Relaxed structures: Co2NiSi6

In Co2NiSi6, one Si atom in 24 (next to 1 Co and 3 Ni) was replaced by As, In or Sb. All runs used one cell of 36 atoms, in which the atoms and the lattice relaxed.

As substituting for Si (next to 1 Co and 3 Ni) in Co2NiSi6 (P-3m1), 1 in 24, relaxed in PBEsol:
{"group": "P3m1", "cell": {"a": 7.573, "c": 9.224}, "sites": [["As", "1a", 0, 0, 0.4155], ["Co", "1a", 0, 0, 0.1666], ["Co", "1c", "2/3", "1/3", 0.8317], ["Co", "3d", 0.0011, 0.5005, 0.1667], ["Co", "3d", 0.1663, 0.3326, 0.8334], ["Ni", "1b", "1/3", "2/3", 0.4986], ["Ni", "3d", 0.3379, 0.1689, 0.5013], ["Si", "1a", 0, 0, 0.9179], ["Si", "1b", "1/3", "2/3", 0.2427], ["Si", "1b", "1/3", "2/3", 0.7585], ["Si", "1c", "2/3", "1/3", 0.0806], ["Si", "1c", "2/3", "1/3", 0.5872], ["Si", "3d", 0.0001, 0.5001, 0.4129], ["Si", "3d", 0.1667, 0.3334, 0.0826], ["Si", "3d", 0.1703, 0.3406, 0.5897], ["Si", "3d", 0.3334, 0.1667, 0.757], ["Si", "3d", 0.3394, 0.1697, 0.2397], ["Si", "3d", 0.5001, 0.0002, 0.9169]]}

In substituting for Si (next to 1 Co and 3 Ni) in Co2NiSi6 (P-3m1), 1 in 24, relaxed in PBEsol:
{"group": "P3m1", "cell": {"a": 7.588, "c": 9.285}, "sites": [["Co", "1a", 0, 0, 0.1504], ["Co", "1c", "2/3", "1/3", 0.8393], ["Co", "3d", 0.0017, 0.5008, 0.1678], ["Co", "3d", 0.1677, 0.3353, 0.8311], ["In", "1a", 0, 0, 0.4145], ["Ni", "1b", "1/3", "2/3", 0.497], ["Ni", "3d", 0.3507, 0.1753, 0.5065], ["Si", "1a", 0, 0, 0.9102], ["Si", "1b", "1/3", "2/3", 0.2431], ["Si", "1b", "1/3", "2/3", 0.7543], ["Si", "1c", "2/3", "1/3", 0.0849], ["Si", "1c", "2/3", "1/3", 0.5962], ["Si", "3d", 0.0014, 0.5007, 0.9185], ["Si", "3d", 0.1674, 0.3348, 0.0796], ["Si", "3d", 0.1698, 0.3396, 0.5881], ["Si", "3d", 0.335, 0.1675, 0.7585], ["Si", "3d", 0.3369, 0.1684, 0.24], ["Si", "3d", 0.5003, 0.0006, 0.4133]]}

Sb substituting for Si (next to 1 Co and 3 Ni) in Co2NiSi6 (P-3m1), 1 in 24, relaxed in PBEsol:
{"group": "P3m1", "cell": {"a": 7.604, "c": 9.267}, "sites": [["Co", "1a", 0, 0, 0.1572], ["Co", "1c", "2/3", "1/3", 0.8354], ["Co", "3d", 0.0016, 0.5008, 0.167], ["Co", "3d", 0.1669, 0.3339, 0.8326], ["Ni", "1b", "1/3", "2/3", 0.4972], ["Ni", "3d", 0.3461, 0.1731, 0.5048], ["Sb", "1a", 0, 0, 0.4155], ["Si", "1a", 0, 0, 0.9131], ["Si", "1b", "1/3", "2/3", 0.2423], ["Si", "1b", "1/3", "2/3", 0.759], ["Si", "1c", "2/3", "1/3", 0.0812], ["Si", "1c", "2/3", "1/3", 0.5923], ["Si", "3d", 0.0003, 0.5002, 0.9174], ["Si", "3d", 0.1673, 0.3346, 0.081], ["Si", "3d", 0.1726, 0.3451, 0.5913], ["Si", "3d", 0.3346, 0.1673, 0.759], ["Si", "3d", 0.3422, 0.1711, 0.2366], ["Si", "3d", 0.5003, 0.0006, 0.4127]]}
